Relaxed structures: TiWRu3Co3

One point defect at a time was put into TiWRu3Co3: Ti vacancy; Co vacancy (next to 4 Co, 4 Ru and 4 W); Ti-on-Co antisite (next to 6 Co, 2 Ru, 2 Ti and 2 W). The perfect cell has 32 atoms. Its lattice was held, and the atoms relaxed.

TiWRu3Co3 (P4mm), relaxed in r2SCAN:
{"group": "P4mm", "cell": {"a": 3.7, "c": 7.41}, "sites": [["Co", "1b", 0.5, 0.5, 0.0118], ["Co", "2c", 0, 0.5, 0.2408], ["Ru", "1b", 0.5, 0.5, 0.4827], ["Ru", "2c", 0, 0.5, 0.7622], ["Ti", "1a", 0, 0, 0.4879], ["W", "1a", 0, 0, 0.0116]]}

TiWRu3Co3 (P4mm), relaxed in PBEsol:
{"group": "P4mm", "cell": {"a": 3.689, "c": 7.363}, "sites": [["Co", "1a", 0, 0, 0.0111], ["Co", "2c", 0, 0.5, 0.2419], ["Ru", "1a", 0, 0, 0.4834], ["Ru", "2c", 0, 0.5, 0.7607], ["Ti", "1b", 0.5, 0.5, 0.4883], ["W", "1b", 0.5, 0.5, 0.012]]}

TiWRu3Co3 (P4mm), relaxed in r2SCAN+rVV10:
{"group": "P4mm", "cell": {"a": 3.69, "c": 7.391}, "sites": [["Co", "1b", 0.5, 0.5, 0.012], ["Co", "2c", 0, 0.5, 0.2409], ["Ru", "1b", 0.5, 0.5, 0.4827], ["Ru", "2c", 0, 0.5, 0.7619], ["Ti", "1a", 0, 0, 0.4878], ["W", "1a", 0, 0, 0.0118]]}

A neutral Ti vacancy in TiWRu3Co3 (P4mm), 32-atom cell, relaxed in r2SCAN:
{"group": "I4mm", "cell": {"a": 7.4, "c": 14.82}, "sites": [["Co", "8c", 0.2496, 0.2496, 0.9939], ["Co", "8d", 0, 0.2452, 0.3814], ["Co", "8d", 0, 0.2477, 0.8763], ["Ru", "8c", 0.2296, 0.2296, 0.258], ["Ru", "8d", 0, 0.2467, 0.1193], ["Ru", "8d", 0, 0.2508, 0.6211], ["Ti", "2a", 0, 0, 0.7535], ["Ti", "4b", 0, 0.5, 0.2577], ["W", "2a", 0, 0, 0.4972], ["W", "2a", 0, 0, 0.9918], ["W", "4b", 0, 0.5, 0.4932]]}

A neutral Ti vacancy in TiWRu3Co3 (P4mm), 32-atom cell, relaxed in PBEsol:
{"group": "I4mm", "cell": {"a": 7.377, "c": 14.726}, "sites": [["Co", "8c", 0.2499, 0.2499, 0.9942], ["Co", "8d", 0, 0.2448, 0.38], ["Co", "8d", 0, 0.2475, 0.8764], ["Ru", "8c", 0.2324, 0.2324, 0.2577], ["Ru", "8d", 0, 0.2468, 0.1203], ["Ru", "8d", 0, 0.2507, 0.6215], ["Ti", "2a", 0, 0, 0.7538], ["Ti", "4b", 0, 0.5, 0.2575], ["W", "2a", 0, 0, 0.4968], ["W", "2a", 0, 0, 0.992], ["W", "4b", 0, 0.5, 0.4929]]}

A neutral Ti vacancy in TiWRu3Co3 (P4mm), 32-atom cell, relaxed in r2SCAN+rVV10:
{"group": "I4mm", "cell": {"a": 7.379, "c": 14.783}, "sites": [["Co", "8c", 0.2496, 0.2496, 0.9938], ["Co", "8d", 0, 0.245, 0.3814], ["Co", "8d", 0, 0.2479, 0.8762], ["Ru", "8c", 0.2293, 0.2293, 0.258], ["Ru", "8d", 0, 0.2465, 0.1194], ["Ru", "8d", 0, 0.2509, 0.6213], ["Ti", "2a", 0, 0, 0.7536], ["Ti", "4b", 0, 0.5, 0.2577], ["W", "2a", 0, 0, 0.4973], ["W", "2a", 0, 0, 0.9916], ["W", "4b", 0, 0.5, 0.493]]}

A neutral Co vacancy (next to 4 Co, 4 Ru and 4 W) in TiWRu3Co3 (P4mm), 32-atom cell, relaxed in r2SCAN:
{"group": "I4mm", "cell": {"a": 7.4, "c": 14.82}, "sites": [["Co", "2a", 0, 0, 0.7442], ["Co", "4b", 0, 0.5, 0.2445], ["Co", "8d", 0, 0.2497, 0.1305], ["Co", "8d", 0, 0.2498, 0.6294], ["Ru", "2a", 0, 0, 0.0107], ["Ru", "2a", 0, 0, 0.5091], ["Ru", "4b", 0, 0.5, 0.0071], ["Ru", "8d", 0, 0.2461, 0.369], ["Ru", "8d", 0, 0.2495, 0.868], ["Ti", "8c", 0.2486, 0.2486, 0.007], ["W", "8c", 0.2489, 0.2489, 0.2433]]}

A neutral Co vacancy (next to 4 Co, 4 Ru and 4 W) in TiWRu3Co3 (P4mm), 32-atom cell, relaxed in PBEsol:
{"group": "I4mm", "cell": {"a": 7.377, "c": 14.726}, "sites": [["Co", "2a", 0, 0, 0.7446], ["Co", "4b", 0, 0.5, 0.2449], ["Co", "8d", 0, 0.2493, 0.1297], ["Co", "8d", 0, 0.25, 0.629], ["Ru", "2a", 0, 0, 0.0099], ["Ru", "2a", 0, 0, 0.5089], ["Ru", "4b", 0, 0.5, 0.0069], ["Ru", "8d", 0, 0.2466, 0.3698], ["Ru", "8d", 0, 0.2495, 0.8687], ["Ti", "8c", 0.2487, 0.2487, 0.0066], ["W", "8c", 0.2485, 0.2485, 0.2433]]}

A neutral Co vacancy (next to 4 Co, 4 Ru and 4 W) in TiWRu3Co3 (P4mm), 32-atom cell, relaxed in r2SCAN+rVV10:
{"group": "I4mm", "cell": {"a": 7.379, "c": 14.783}, "sites": [["Co", "2a", 0, 0, 0.7441], ["Co", "4b", 0, 0.5, 0.2444], ["Co", "8d", 0, 0.2496, 0.1303], ["Co", "8d", 0, 0.2498, 0.6295], ["Ru", "2a", 0, 0, 0.0105], ["Ru", "2a", 0, 0, 0.5091], ["Ru", "4b", 0, 0.5, 0.0072], ["Ru", "8d", 0, 0.2462, 0.3691], ["Ru", "8d", 0, 0.2496, 0.868], ["Ti", "8c", 0.2487, 0.2487, 0.007], ["W", "8c", 0.2486, 0.2486, 0.2432]]}

A neutral Ti-on-Co antisite (next to 6 Co, 2 Ru, 2 Ti and 2 W) in TiWRu3Co3 (P4mm), 32-atom cell, relaxed in r2SCAN:
32
Lattice="0 7.4 0 -7.4 0 0 3.7 3.7 7.4101" pbc="T T T"
Ru -1.85 3.7 1.697
Ru -3.693 1.848 1.764
Ru -0.007 1.848 1.764
Ru -5.55 3.7 1.798
Ru -3.693 5.552 1.764
Ru -0.007 5.552 1.764
Ru -5.55 7.4 1.793
Ru -1.85 7.4 1.755
Ti -3.552 7.4 3.703
Ti -0.148 7.4 3.703
Ti -3.673 3.7 3.818
Ti -0.027 3.7 3.818
Ru -1.85 5.498 3.813
Ru 1.85 5.566 3.837
Ru 1.85 9.234 3.837
Ru -1.85 9.301 3.813
Co 1.85 3.7 5.625
Co -3.646 5.531 5.639
Co -0.054 5.531 5.639
Co -1.85 7.4 5.616
Ti 1.85 7.4 5.571
Co -3.646 9.269 5.639
Co -0.054 9.269 5.639
Co -1.85 3.7 5.653
W -3.69 3.7 7.324
W -0.01 3.7 7.324
Co -1.85 5.533 7.347
Co 1.85 5.553 7.322
Co 1.85 9.247 7.322
Co -1.85 9.267 7.347
W -3.585 7.4 7.38
W -0.115 7.4 7.38

A neutral Ti-on-Co antisite (next to 6 Co, 2 Ru, 2 Ti and 2 W) in TiWRu3Co3 (P4mm), 32-atom cell, relaxed in PBEsol:
32
Lattice="0 7.3773 0 -7.3773 0 0 3.6886 3.6886 7.363" pbc="T T T"
Ru -1.844 3.689 1.705
Ru -3.682 1.843 1.763
Ru -0.007 1.843 1.763
Ru -5.533 3.689 1.79
Ru -3.682 5.535 1.763
Ru -0.007 5.535 1.763
Ru -5.533 7.377 1.796
Ru -1.844 7.377 1.755
Ti -3.556 7.377 3.68
Ti -0.133 7.377 3.68
Ti -3.654 3.689 3.79
Ti -0.034 3.689 3.79
Ru -1.844 5.489 3.789
Ru 1.844 5.533 3.804
Ru 1.844 9.221 3.804
Ru -1.844 9.265 3.789
Ti 1.844 7.377 5.532
Co -1.844 3.689 5.607
Co 1.844 3.689 5.583
Co -3.637 5.519 5.594
Co -0.052 5.519 5.594
Co -1.844 7.377 5.572
Co -3.637 9.236 5.594
Co -0.052 9.236 5.594
W -3.681 3.689 7.274
W -0.008 3.689 7.274
Co -1.844 5.515 7.303
Co 1.844 5.535 7.28
W -3.582 7.377 7.327
W -0.107 7.377 7.327
Co -1.844 9.239 7.303
Co 1.844 9.219 7.28

A neutral Ti-on-Co antisite (next to 6 Co, 2 Ru, 2 Ti and 2 W) in TiWRu3Co3 (P4mm), 32-atom cell, relaxed in r2SCAN+rVV10:
32
Lattice="0 7.3793 0 -7.3793 0 0 3.6897 3.6897 7.3914" pbc="T T T"
Ru -1.845 3.69 1.696
Ru -3.683 1.843 1.761
Ru -0.007 1.843 1.761
Ru -5.534 3.69 1.794
Ru -3.683 5.536 1.761
Ru -0.007 5.536 1.761
Ru -5.534 7.379 1.791
Ru -1.845 7.379 1.753
Ti -3.546 7.379 3.696
Ti -0.143 7.379 3.696
Ti -3.662 3.69 3.809
Ti -0.027 3.69 3.809
Ru -1.845 5.485 3.804
Ru 1.845 5.547 3.826
Ru 1.845 9.212 3.826
Ru -1.845 9.274 3.804
Co -1.845 3.69 5.638
Co 1.845 3.69 5.611
Co -3.637 5.516 5.623
Co -0.053 5.516 5.623
Co -1.845 7.379 5.6
Ti 1.845 7.379 5.557
Co -3.637 9.243 5.623
Co -0.053 9.243 5.623
W -3.68 3.69 7.304
W -0.009 3.69 7.304
Co -1.845 5.517 7.327
Co 1.845 5.537 7.303
Co -1.845 9.242 7.327
Co 1.845 9.221 7.303
W -3.577 7.379 7.358
W -0.113 7.379 7.358
